Relaxed structures: MnRhPdGa

In MnRhPdGa, every Mn atom was replaced by Ti, Fe or Ni. Each began in the structure of MnRhPdGa, and the atoms and the lattice relaxed within its symmetry.

MnRhPdGa (F-43m), spin-polarized, relaxed in PBEsol (VASP):
{"group": "F-43m", "cell": {"a": 6.037}, "sites": [["Ga", "4b", 0, 0, 0.5], ["Mn", "4a", 0, 0, 0], ["Pd", "4d", 0.25, 0.25, 0.75], ["Rh", "4c", 0.25, 0.25, 0.25]]}

MnRhPdGa (F-43m), spin-polarized, relaxed in LDA (Quantum ESPRESSO):
{"group": "F-43m", "cell": {"a": 5.976}, "sites": [["Ga", "4b", 0, 0, 0.5], ["Mn", "4a", 0, 0, 0], ["Pd", "4d", 0.25, 0.25, 0.75], ["Rh", "4c", 0.25, 0.25, 0.25]]}

MnRhPdGa (F-43m), spin-polarized, relaxed in OFR2 (VASP):
{"group": "F-43m", "cell": {"a": 6.044}, "sites": [["Ga", "4b", 0, 0, 0.5], ["Mn", "4a", 0, 0, 0], ["Pd", "4d", 0.25, 0.25, 0.75], ["Rh", "4c", 0.25, 0.25, 0.25]]}

TiRhPdGa (F-43m), unstable to distortion according to a learned potential, relaxed in PBEsol (VASP):
{"group": "F-43m", "cell": {"a": 6.117}, "sites": [["Ga", "4b", 0, 0, 0.5], ["Pd", "4d", 0.25, 0.25, 0.75], ["Rh", "4c", 0.25, 0.25, 0.25], ["Ti", "4a", 0, 0, 0]]}

TiRhPdGa (F-43m), unstable to distortion according to a learned potential, relaxed in LDA (Quantum ESPRESSO):
{"group": "F-43m", "cell": {"a": 6.063}, "sites": [["Ga", "4b", 0, 0, 0.5], ["Pd", "4d", 0.25, 0.25, 0.75], ["Rh", "4c", 0.25, 0.25, 0.25], ["Ti", "4a", 0, 0, 0]]}

TiRhPdGa (F-43m), unstable to distortion according to a learned potential, relaxed in OFR2 (VASP):
{"group": "F-43m", "cell": {"a": 6.12}, "sites": [["Ga", "4b", 0, 0, 0.5], ["Pd", "4d", 0.25, 0.25, 0.75], ["Rh", "4c", 0.25, 0.25, 0.25], ["Ti", "4a", 0, 0, 0]]}

FeRhPdGa (F-43m), spin-polarized, unstable to distortion according to a learned potential, relaxed in PBEsol (VASP):
{"group": "F-43m", "cell": {"a": 5.996}, "sites": [["Fe", "4a", 0, 0, 0], ["Ga", "4b", 0, 0, 0.5], ["Pd", "4d", 0.25, 0.25, 0.75], ["Rh", "4c", 0.25, 0.25, 0.25]]}

FeRhPdGa (F-43m), spin-polarized, unstable to distortion according to a learned potential, relaxed in LDA (Quantum ESPRESSO):
{"group": "F-43m", "cell": {"a": 5.937}, "sites": [["Fe", "4a", 0, 0, 0], ["Ga", "4b", 0, 0, 0.5], ["Pd", "4d", 0.25, 0.25, 0.75], ["Rh", "4c", 0.25, 0.25, 0.25]]}

FeRhPdGa (F-43m), spin-polarized, unstable to distortion according to a learned potential, relaxed in OFR2 (VASP):
{"group": "F-43m", "cell": {"a": 6.001}, "sites": [["Fe", "4a", 0, 0, 0], ["Ga", "4b", 0, 0, 0.5], ["Pd", "4d", 0.25, 0.25, 0.75], ["Rh", "4c", 0.25, 0.25, 0.25]]}

NiRhPdGa (F-43m), spin-polarized, relaxed in r2SCAN (VASP):
{"group": "F-43m", "cell": {"a": 5.963}, "sites": [["Ga", "4b", 0, 0, 0.5], ["Ni", "4a", 0, 0, 0], ["Pd", "4d", 0.25, 0.25, 0.75], ["Rh", "4c", 0.25, 0.25, 0.25]]}

NiRhPdGa (F-43m), spin-polarized, relaxed in LDA (Quantum ESPRESSO):
{"group": "F-43m", "cell": {"a": 5.874}, "sites": [["Ga", "4b", 0, 0, 0.5], ["Ni", "4a", 0, 0, 0], ["Pd", "4d", 0.25, 0.25, 0.75], ["Rh", "4c", 0.25, 0.25, 0.25]]}

NiRhPdGa (F-43m), spin-polarized, relaxed in OFR2 (VASP):
{"group": "F-43m", "cell": {"a": 5.931}, "sites": [["Ga", "4b", 0, 0, 0.5], ["Ni", "4a", 0, 0, 0], ["Pd", "4d", 0.25, 0.25, 0.75], ["Rh", "4c", 0.25, 0.25, 0.25]]}

TiRhPdGa (F-43m), held on the lattice of MnRhPdGa, relaxed in r2SCAN (VASP):
{"group": "F-43m", "cell": {"a": 6.094}, "sites": [["Ga", "4b", 0, 0, 0.5], ["Pd", "4d", 0.25, 0.25, 0.75], ["Rh", "4c", 0.25, 0.25, 0.25], ["Ti", "4a", 0, 0, 0]]}

TiRhPdGa (F-43m), held on the lattice of MnRhPdGa, relaxed in PBEsol (VASP):
{"group": "F-43m", "cell": {"a": 6.037}, "sites": [["Ga", "4b", 0, 0, 0.5], ["Pd", "4d", 0.25, 0.25, 0.75], ["Rh", "4c", 0.25, 0.25, 0.25], ["Ti", "4a", 0, 0, 0]]}

TiRhPdGa (F-43m), held on the lattice of MnRhPdGa, relaxed in LDA (Quantum ESPRESSO):
{"group": "F-43m", "cell": {"a": 5.976}, "sites": [["Ga", "4b", 0, 0, 0.5], ["Pd", "4d", 0.25, 0.25, 0.75], ["Rh", "4c", 0.25, 0.25, 0.25], ["Ti", "4a", 0, 0, 0]]}

TiRhPdGa (F-43m), held on the lattice of MnRhPdGa, relaxed in OFR2 (VASP):
{"group": "F-43m", "cell": {"a": 6.044}, "sites": [["Ga", "4b", 0, 0, 0.5], ["Pd", "4d", 0.25, 0.25, 0.75], ["Rh", "4c", 0.25, 0.25, 0.25], ["Ti", "4a", 0, 0, 0]]}
